Relaxed structures: Cs2La2SSe3

In Cs2La2SSe3, every Cs atom was replaced by Na, K or Rb. Each began in the structure of Cs2La2SSe3, and the atoms and the lattice relaxed within its symmetry.

Cs2La2SSe3 (P3m1), relaxed in OFR2 (VASP):
{"group": "P3m1", "cell": {"a": 4.385, "c": 16.325}, "sites": [["Cs", "1a", 0, 0, 0.9992], ["Cs", "1b", "1/3", "2/3", 0.4917], ["La", "1c", "2/3", "1/3", 0.2381], ["La", "1c", "2/3", "1/3", 0.7458], ["S", "1b", "1/3", "2/3", 0.1499], ["Se", "1a", 0, 0, 0.3375], ["Se", "1a", 0, 0, 0.6475], ["Se", "1b", "1/3", "2/3", 0.8448]]}

Cs2La2SSe3 (P3m1), relaxed in vdW-DF-cx (SIESTA):
{"group": "P3m1", "cell": {"a": 4.399, "c": 16.285}, "sites": [["Cs", "1a", 0, 0, 0.9994], ["Cs", "1b", "1/3", "2/3", 0.4917], ["La", "1c", "2/3", "1/3", 0.2379], ["La", "1c", "2/3", "1/3", 0.7459], ["S", "1b", "1/3", "2/3", 0.1483], ["Se", "1a", 0, 0, 0.3389], ["Se", "1a", 0, 0, 0.6459], ["Se", "1b", "1/3", "2/3", 0.8465]]}

Na2La2SSe3 (P3m1), relaxed in PBEsol (our DFT code):
{"group": "P3m1", "cell": {"a": 4.266, "c": 13.979}, "sites": [["La", "1c", "2/3", "1/3", 0.2375], ["La", "1c", "2/3", "1/3", 0.7458], ["Na", "1a", 0, 0, 0.9991], ["Na", "1b", "1/3", "2/3", 0.4909], ["S", "1b", "1/3", "2/3", 0.1314], ["Se", "1a", 0, 0, 0.3573], ["Se", "1a", 0, 0, 0.6273], ["Se", "1b", "1/3", "2/3", 0.8652]]}

Na2La2SSe3 (P3m1), relaxed in OFR2 (VASP):
{"group": "P3m1", "cell": {"a": 4.257, "c": 13.973}, "sites": [["La", "1c", "2/3", "1/3", 0.2375], ["La", "1c", "2/3", "1/3", 0.7457], ["Na", "1a", 0, 0, 0.9992], ["Na", "1b", "1/3", "2/3", 0.4921], ["S", "1b", "1/3", "2/3", 0.1301], ["Se", "1a", 0, 0, 0.3579], ["Se", "1a", 0, 0, 0.6264], ["Se", "1b", "1/3", "2/3", 0.8656]]}

Na2La2SSe3 (P3m1), relaxed in HSE06 (VASP):
{"group": "P3m1", "cell": {"a": 4.298, "c": 14.208}, "sites": [["La", "1c", "2/3", "1/3", 0.2378], ["La", "1c", "2/3", "1/3", 0.7458], ["Na", "1a", 0, 0, 0.9984], ["Na", "1b", "1/3", "2/3", 0.4906], ["S", "1b", "1/3", "2/3", 0.132], ["Se", "1a", 0, 0, 0.357], ["Se", "1a", 0, 0, 0.6281], ["Se", "1b", "1/3", "2/3", 0.8647]]}

Na2La2SSe3 (P3m1), relaxed in vdW-DF-cx (SIESTA):
{"group": "P3m1", "cell": {"a": 4.288, "c": 14.109}, "sites": [["La", "1c", "2/3", "1/3", 0.2374], ["La", "1c", "2/3", "1/3", 0.7459], ["Na", "1a", 0, 0, 0.9997], ["Na", "1b", "1/3", "2/3", 0.4913], ["S", "1b", "1/3", "2/3", 0.1299], ["Se", "1a", 0, 0, 0.3578], ["Se", "1a", 0, 0, 0.6265], ["Se", "1b", "1/3", "2/3", 0.8659]]}

K2La2SSe3 (P3m1), relaxed in PBEsol (our DFT code):
{"group": "P3m1", "cell": {"a": 4.336, "c": 15.026}, "sites": [["K", "1a", 0, 0, 0.9996], ["K", "1b", "1/3", "2/3", 0.4915], ["La", "1c", "2/3", "1/3", 0.2377], ["La", "1c", "2/3", "1/3", 0.7458], ["S", "1b", "1/3", "2/3", 0.1409], ["Se", "1a", 0, 0, 0.3469], ["Se", "1a", 0, 0, 0.6377], ["Se", "1b", "1/3", "2/3", 0.8546]]}

K2La2SSe3 (P3m1), relaxed in OFR2 (VASP):
{"group": "P3m1", "cell": {"a": 4.334, "c": 15.011}, "sites": [["K", "1a", 0, 0, 0.9995], ["K", "1b", "1/3", "2/3", 0.4915], ["La", "1c", "2/3", "1/3", 0.2379], ["La", "1c", "2/3", "1/3", 0.7458], ["S", "1b", "1/3", "2/3", 0.1401], ["Se", "1a", 0, 0, 0.3476], ["Se", "1a", 0, 0, 0.637], ["Se", "1b", "1/3", "2/3", 0.8551]]}

K2La2SSe3 (P3m1), relaxed in HSE06 (VASP):
{"group": "P3m1", "cell": {"a": 4.376, "c": 15.289}, "sites": [["K", "1a", 0, 0, 0.9993], ["K", "1b", "1/3", "2/3", 0.4915], ["La", "1c", "2/3", "1/3", 0.2379], ["La", "1c", "2/3", "1/3", 0.7458], ["S", "1b", "1/3", "2/3", 0.1415], ["Se", "1a", 0, 0, 0.3462], ["Se", "1a", 0, 0, 0.6386], ["Se", "1b", "1/3", "2/3", 0.8537]]}

K2La2SSe3 (P3m1), relaxed in vdW-DF-cx (SIESTA):
{"group": "P3m1", "cell": {"a": 4.354, "c": 15.072}, "sites": [["K", "1a", 0, 0, 0.9997], ["K", "1b", "1/3", "2/3", 0.4916], ["La", "1c", "2/3", "1/3", 0.2377], ["La", "1c", "2/3", "1/3", 0.7459], ["S", "1b", "1/3", "2/3", 0.139], ["Se", "1a", 0, 0, 0.3482], ["Se", "1a", 0, 0, 0.6363], ["Se", "1b", "1/3", "2/3", 0.856]]}

Rb2La2SSe3 (P3m1), relaxed in PBEsol (our DFT code):
{"group": "P3m1", "cell": {"a": 4.364, "c": 15.577}, "sites": [["La", "1c", "2/3", "1/3", 0.2378], ["La", "1c", "2/3", "1/3", 0.7458], ["Rb", "1a", 0, 0, 0.9995], ["Rb", "1b", "1/3", "2/3", 0.4915], ["S", "1b", "1/3", "2/3", 0.1454], ["Se", "1a", 0, 0, 0.3422], ["Se", "1a", 0, 0, 0.6425], ["Se", "1b", "1/3", "2/3", 0.8498]]}

Rb2La2SSe3 (P3m1), relaxed in HSE06 (VASP):
{"group": "P3m1", "cell": {"a": 4.407, "c": 15.844}, "sites": [["La", "1c", "2/3", "1/3", 0.238], ["La", "1c", "2/3", "1/3", 0.7458], ["Rb", "1a", 0, 0, 0.9992], ["Rb", "1b", "1/3", "2/3", 0.4916], ["S", "1b", "1/3", "2/3", 0.1459], ["Se", "1a", 0, 0, 0.3416], ["Se", "1a", 0, 0, 0.6433], ["Se", "1b", "1/3", "2/3", 0.849]]}

Rb2La2SSe3 (P3m1), relaxed in vdW-DF-cx (SIESTA):
{"group": "P3m1", "cell": {"a": 4.38, "c": 15.605}, "sites": [["La", "1c", "2/3", "1/3", 0.2378], ["La", "1c", "2/3", "1/3", 0.7458], ["Rb", "1a", 0, 0, 0.9997], ["Rb", "1b", "1/3", "2/3", 0.4917], ["S", "1b", "1/3", "2/3", 0.1435], ["Se", "1a", 0, 0, 0.3438], ["Se", "1a", 0, 0, 0.6408], ["Se", "1b", "1/3", "2/3", 0.8514]]}

Rb2La2SSe3 (P3m1), held on the lattice of Cs2La2SSe3, relaxed in r2SCAN (our DFT code):
{"group": "P3m1", "cell": {"a": 4.443, "c": 16.597}, "sites": [["La", "1c", "2/3", "1/3", 0.2384], ["La", "1c", "2/3", "1/3", 0.7458], ["Rb", "1a", 0, 0, 0.9988], ["Rb", "1b", "1/3", "2/3", 0.4915], ["S", "1b", "1/3", "2/3", 0.1482], ["Se", "1a", 0, 0, 0.3394], ["Se", "1a", 0, 0, 0.6458], ["Se", "1b", "1/3", "2/3", 0.8465]]}

Rb2La2SSe3 (P3m1), held on the lattice of Cs2La2SSe3, relaxed in PBEsol (our DFT code):
{"group": "P3m1", "cell": {"a": 4.386, "c": 16.28}, "sites": [["La", "1c", "2/3", "1/3", 0.2381], ["La", "1c", "2/3", "1/3", 0.7458], ["Rb", "1a", 0, 0, 0.9989], ["Rb", "1b", "1/3", "2/3", 0.4913], ["S", "1b", "1/3", "2/3", 0.1481], ["Se", "1a", 0, 0, 0.3398], ["Se", "1a", 0, 0, 0.6453], ["Se", "1b", "1/3", "2/3", 0.8471]]}

Rb2La2SSe3 (P3m1), held on the lattice of Cs2La2SSe3, relaxed in OFR2 (VASP):
{"group": "P3m1", "cell": {"a": 4.385, "c": 16.325}, "sites": [["La", "1c", "2/3", "1/3", 0.2383], ["La", "1c", "2/3", "1/3", 0.7458], ["Rb", "1a", 0, 0, 0.9989], ["Rb", "1b", "1/3", "2/3", 0.4915], ["S", "1b", "1/3", "2/3", 0.1476], ["Se", "1a", 0, 0, 0.3401], ["Se", "1a", 0, 0, 0.645], ["Se", "1b", "1/3", "2/3", 0.8473]]}

Rb2La2SSe3 (P3m1), held on the lattice of Cs2La2SSe3, relaxed in HSE06 (VASP):
{"group": "P3m1", "cell": {"a": 4.438, "c": 16.548}, "sites": [["La", "1c", "2/3", "1/3", 0.2383], ["La", "1c", "2/3", "1/3", 0.7459], ["Rb", "1a", 0, 0, 0.9986], ["Rb", "1b", "1/3", "2/3", 0.4913], ["S", "1b", "1/3", "2/3", 0.1488], ["Se", "1a", 0, 0, 0.339], ["Se", "1a", 0, 0, 0.6464], ["Se", "1b", "1/3", "2/3", 0.8462]]}

Rb2La2SSe3 (P3m1), held on the lattice of Cs2La2SSe3, relaxed in vdW-DF-cx (SIESTA):
{"group": "P3m1", "cell": {"a": 4.399, "c": 16.283}, "sites": [["La", "1c", "2/3", "1/3", 0.2381], ["La", "1c", "2/3", "1/3", 0.7459], ["Rb", "1a", 0, 0, 0.9992], ["Rb", "1b", "1/3", "2/3", 0.4916], ["S", "1b", "1/3", "2/3", 0.1459], ["Se", "1a", 0, 0, 0.3414], ["Se", "1a", 0, 0, 0.6434], ["Se", "1b", "1/3", "2/3", 0.8489]]}
